Relaxed structures: Sr2Cu

Films of Sr2Cu with (101) faces were cut to different thicknesses. Each has the bulk's composition, and bare surfaces. The in-plane lattice was held at the bulk's, and all atoms relaxed.

The (101) surface of Sr2Cu (I4/mcm), 5.1 Å film, relaxed in r2SCAN:
6
Lattice="6.525 -0.0201 0 -1.9738 6.2193 0 0 0 16.2622" pbc="T T F"
Sr 4.383 3.288 6.38
Sr 1.381 0.717 7.093
Cu 1.105 3.854 7.414
Cu 2.783 2.831 8.849
Sr 2.508 5.969 9.169
Sr -0.494 3.397 9.882

The (101) surface of Sr2Cu (I4/mcm), 5.1 Å film, relaxed in PBEsol:
6
Lattice="6.4029 0.0002 0 -1.9179 6.1089 0 0 0 16.2622" pbc="T T F"
Sr 4.298 3.243 6.412
Sr 1.352 0.706 7.103
Cu 1.089 3.814 7.396
Cu 2.748 2.772 8.866
Sr 2.484 5.879 9.16
Sr -0.462 3.342 9.85

The (101) surface of Sr2Cu (I4/mcm), 7.7 Å film, relaxed in r2SCAN:
9
Lattice="6.525 -0.0201 0 -1.9738 6.2193 0 0 0 18.835" pbc="T T F"
Sr 4.487 3.181 6.384
Sr 1.562 0.614 7.152
Cu 1.485 3.6 7.522
Sr 2.737 5.907 9.004
Cu 2.91 2.604 9.418
Sr -0.412 3.449 9.831
Cu 4.286 1.543 11.313
Sr 1.415 0.722 11.683
Sr 2.988 4.282 12.451

The (101) surface of Sr2Cu (I4/mcm), 7.7 Å film, relaxed in PBEsol:
9
Lattice="6.4029 0.0002 0 -1.9179 6.1089 0 0 0 18.835" pbc="T T F"
Sr 4.403 3.131 6.45
Sr 1.525 0.606 7.207
Cu 1.428 3.582 7.503
Sr 2.713 5.829 9.013
Cu 2.862 2.568 9.418
Sr -0.385 3.403 9.822
Cu 4.259 1.503 11.332
Sr 1.391 0.705 11.628
Sr 2.937 4.207 12.385

The (101) surface of Sr2Cu (I4/mcm), 12.9 Å film, relaxed in r2SCAN:
15
Lattice="6.525 -0.0201 0 -1.9738 6.2193 0 0 0 23.9806" pbc="T T F"
Sr 4.372 3.227 6.216
Sr 1.489 0.615 6.938
Cu 1.228 3.74 7.232
Cu 2.733 2.71 8.862
Sr 2.661 5.925 8.985
Sr -0.47 3.292 9.707
Sr 1.766 0.707 11.488
Cu 4.918 1.233 11.99
Sr 3.386 4.287 12.493
Sr -0.002 2.949 14.274
Sr 3.545 0.505 14.996
Cu -1.518 5.83 15.119
Cu -0.083 4.703 16.749
Sr 3.382 3.995 17.042
Sr 0.459 1.329 17.765

The (101) surface of Sr2Cu (I4/mcm), 12.9 Å film, relaxed in PBEsol:
15
Lattice="6.4029 0.0002 0 -1.9179 6.1089 0 0 0 23.9806" pbc="T T F"
Sr 4.317 3.175 6.372
Sr 1.466 0.613 7.084
Cu 1.233 3.702 7.335
Cu 2.725 2.668 9.006
Sr 2.644 5.86 9.066
Sr -0.412 3.245 9.783
Sr 1.683 0.622 11.543
Cu 4.81 1.201 11.99
Sr 3.277 4.153 12.438
Sr 0.004 2.939 14.197
Sr 3.502 0.529 14.915
Cu -1.486 5.76 14.975
Cu -0.053 4.646 16.645
Sr 3.334 3.943 16.896
Sr 0.439 1.321 17.608
